Relaxed structures: TiNb2Al2

In TiNb2Al2, one Ti atom in 6 was replaced by Mn, Mo or Hf. All runs used one cell of 30 atoms, in which the atoms and the lattice relaxed.

TiNb2Al2 (P4/mbm), relaxed in HSE06:
{"group": "P4/mbm", "cell": {"a": 6.992, "c": 3.438}, "sites": [["Al", "4g", 0.1263, 0.3737, 0], ["Nb", "4h", 0.1735, 0.6735, 0.5], ["Ti", "2a", 0, 0, 0]]}

TiNb2Al2 (P4/mbm), relaxed in HISS:
{"group": "P4/mbm", "cell": {"a": 6.978, "c": 3.423}, "sites": [["Al", "4g", 0.126, 0.374, 0], ["Nb", "4h", 0.1736, 0.6736, 0.5], ["Ti", "2a", 0, 0, 0]]}

Mn substituting for Ti in TiNb2Al2 (P4/mbm), 1 in 6, spin-polarized, relaxed in r2SCAN:
{"group": "P4/m", "cell": {"a": 6.995, "c": 10.387}, "sites": [["Al", "4j", 0.1249, 0.3716, 0], ["Al", "8l", 0.1262, 0.3735, 0.3336], ["Mn", "1a", 0, 0, 0], ["Nb", "4k", 0.1726, 0.6738, 0.5], ["Nb", "8l", 0.1748, 0.6719, 0.1673], ["Ti", "1c", 0.5, 0.5, 0], ["Ti", "2g", 0, 0, 0.3322], ["Ti", "2h", 0.5, 0.5, 0.3325]]}

Mn substituting for Ti in TiNb2Al2 (P4/mbm), 1 in 6, spin-polarized, relaxed in PBEsol:
{"group": "P4/m", "cell": {"a": 6.919, "c": 10.381}, "sites": [["Al", "4j", 0.125, 0.3693, 0], ["Al", "8l", 0.1273, 0.3735, 0.3334], ["Mn", "1a", 0, 0, 0], ["Nb", "4k", 0.1727, 0.6739, 0.5], ["Nb", "8l", 0.1725, 0.6741, 0.1667], ["Ti", "1c", 0.5, 0.5, 0], ["Ti", "2g", 0, 0, 0.3323], ["Ti", "2h", 0.5, 0.5, 0.3327]]}

Mn substituting for Ti in TiNb2Al2 (P4/mbm), 1 in 6, spin-polarized, relaxed in HSE06:
{"group": "P4/m", "cell": {"a": 7.0, "c": 10.293}, "sites": [["Al", "4j", 0.1256, 0.3735, 0], ["Al", "8l", 0.1259, 0.373, 0.3335], ["Mn", "1a", 0, 0, 0], ["Nb", "4k", 0.1724, 0.6737, 0.5], ["Nb", "8l", 0.1763, 0.6703, 0.1675], ["Ti", "1c", 0.5, 0.5, 0], ["Ti", "2g", 0, 0, 0.3341], ["Ti", "2h", 0.5, 0.5, 0.3327]]}

Mn substituting for Ti in TiNb2Al2 (P4/mbm), 1 in 6, spin-polarized, relaxed in HISS:
{"group": "P4/m", "cell": {"a": 6.994, "c": 10.253}, "sites": [["Al", "4j", 0.1251, 0.3745, 0], ["Al", "8l", 0.1254, 0.3732, 0.3331], ["Mn", "1a", 0, 0, 0], ["Nb", "4k", 0.173, 0.6732, 0.5], ["Nb", "8l", 0.1765, 0.6706, 0.167], ["Ti", "1c", 0.5, 0.5, 0], ["Ti", "2g", 0, 0, 0.3357], ["Ti", "2h", 0.5, 0.5, 0.3344]]}

Mo substituting for Ti in TiNb2Al2 (P4/mbm), 1 in 6, relaxed in r2SCAN:
{"group": "P4/m", "cell": {"a": 6.963, "c": 10.458}, "sites": [["Al", "4j", 0.1291, 0.3757, 0], ["Al", "8l", 0.1275, 0.3744, 0.3332], ["Mo", "1a", 0, 0, 0], ["Nb", "4k", 0.1735, 0.6734, 0.5], ["Nb", "8l", 0.1686, 0.6788, 0.1653], ["Ti", "1c", 0.5, 0.5, 0], ["Ti", "2g", 0, 0, 0.3364], ["Ti", "2h", 0.5, 0.5, 0.3346]]}

Mo substituting for Ti in TiNb2Al2 (P4/mbm), 1 in 6, relaxed in PBEsol:
{"group": "P4/m", "cell": {"a": 6.919, "c": 10.407}, "sites": [["Al", "4j", 0.1295, 0.3753, 0], ["Al", "8l", 0.128, 0.3742, 0.3333], ["Mo", "1a", 0, 0, 0], ["Nb", "4k", 0.1734, 0.6734, 0.5], ["Nb", "8l", 0.1685, 0.6788, 0.1654], ["Ti", "1c", 0.5, 0.5, 0], ["Ti", "2g", 0, 0, 0.3354], ["Ti", "2h", 0.5, 0.5, 0.3345]]}

Mo substituting for Ti in TiNb2Al2 (P4/mbm), 1 in 6, relaxed in HSE06:
{"group": "P4/m", "cell": {"a": 6.934, "c": 10.423}, "sites": [["Al", "4j", 0.1296, 0.376, 0], ["Al", "8l", 0.1278, 0.3742, 0.333], ["Mo", "1a", 0, 0, 0], ["Nb", "4k", 0.1732, 0.6734, 0.5], ["Nb", "8l", 0.1684, 0.679, 0.1649], ["Ti", "1c", 0.5, 0.5, 0], ["Ti", "2g", 0, 0, 0.3373], ["Ti", "2h", 0.5, 0.5, 0.3351]]}

Mo substituting for Ti in TiNb2Al2 (P4/mbm), 1 in 6, relaxed in HISS:
{"group": "P4/m", "cell": {"a": 6.915, "c": 10.391}, "sites": [["Al", "4j", 0.1297, 0.3766, 0], ["Al", "8l", 0.1277, 0.3744, 0.333], ["Mo", "1a", 0, 0, 0], ["Nb", "4k", 0.1731, 0.6735, 0.5], ["Nb", "8l", 0.1683, 0.6794, 0.1648], ["Ti", "1c", 0.5, 0.5, 0], ["Ti", "2g", 0, 0, 0.3383], ["Ti", "2h", 0.5, 0.5, 0.335]]}

Hf substituting for Ti in TiNb2Al2 (P4/mbm), 1 in 6, relaxed in r2SCAN:
{"group": "P4/m", "cell": {"a": 7.047, "c": 10.36}, "sites": [["Al", "4j", 0.1285, 0.3784, 0], ["Al", "8l", 0.1256, 0.3739, 0.3337], ["Hf", "1a", 0, 0, 0], ["Nb", "4k", 0.1738, 0.6736, 0.5], ["Nb", "8l", 0.1746, 0.6727, 0.1672], ["Ti", "1c", 0.5, 0.5, 0], ["Ti", "2g", 0, 0, 0.3353], ["Ti", "2h", 0.5, 0.5, 0.3332]]}

Hf substituting for Ti in TiNb2Al2 (P4/mbm), 1 in 6, relaxed in PBEsol:
{"group": "P4/m", "cell": {"a": 6.997, "c": 10.323}, "sites": [["Al", "4j", 0.1291, 0.3783, 0], ["Al", "8l", 0.1261, 0.3735, 0.3336], ["Hf", "1a", 0, 0, 0], ["Nb", "4k", 0.1736, 0.6735, 0.5], ["Nb", "8l", 0.1744, 0.6729, 0.1671], ["Ti", "1c", 0.5, 0.5, 0], ["Ti", "2g", 0, 0, 0.3356], ["Ti", "2h", 0.5, 0.5, 0.3332]]}

Hf substituting for Ti in TiNb2Al2 (P4/mbm), 1 in 6, relaxed in HSE06:
{"group": "P4/m", "cell": {"a": 7.032, "c": 10.298}, "sites": [["Al", "4j", 0.1287, 0.3785, 0], ["Al", "8l", 0.1256, 0.3737, 0.3337], ["Hf", "1a", 0, 0, 0], ["Nb", "4k", 0.1738, 0.6736, 0.5], ["Nb", "8l", 0.1749, 0.6722, 0.1675], ["Ti", "1c", 0.5, 0.5, 0], ["Ti", "2g", 0, 0, 0.3354], ["Ti", "2h", 0.5, 0.5, 0.333]]}

Hf substituting for Ti in TiNb2Al2 (P4/mbm), 1 in 6, relaxed in HISS:
{"group": "P4/m", "cell": {"a": 7.015, "c": 10.261}, "sites": [["Al", "4j", 0.1285, 0.3786, 0], ["Al", "8l", 0.1255, 0.3739, 0.3338], ["Hf", "1a", 0, 0, 0], ["Nb", "4k", 0.174, 0.6737, 0.5], ["Nb", "8l", 0.175, 0.6721, 0.1676], ["Ti", "1c", 0.5, 0.5, 0], ["Ti", "2g", 0, 0, 0.3349], ["Ti", "2h", 0.5, 0.5, 0.333]]}
